Relaxed structures: Sn

The crystal structure of Sn was changed from diamond to hcp, β-tin or bcc. The composition was held, and the atoms and the lattice relaxed within each structure's symmetry.

Sn (P63/mmc), relaxed in PBE (GPAW):
{"group": "P6_3/mmc", "cell": {"a": 3.426, "c": 5.419}, "sites": [["Sn", "2c", "1/3", "2/3", 0.25]]}

Sn (P63/mmc), relaxed in LDA (SIESTA):
{"group": "P6_3/mmc", "cell": {"a": 3.374, "c": 5.325}, "sites": [["Sn", "2c", "1/3", "2/3", 0.25]]}

Sn (Im-3m), unstable to distortion according to a learned potential, relaxed in PBE (GPAW):
{"group": "Im-3m", "cell": {"a": 3.797}, "sites": [["Sn", "2a", 0, 0, 0]]}

Sn (Im-3m), unstable to distortion according to a learned potential, relaxed in rSCAN (GPAW):
{"group": "Im-3m", "cell": {"a": 3.772}, "sites": [["Sn", "2a", 0, 0, 0]]}

Sn (Im-3m), unstable to distortion according to a learned potential, relaxed in LDA (SIESTA):
{"group": "Im-3m", "cell": {"a": 3.741}, "sites": [["Sn", "2a", 0, 0, 0]]}
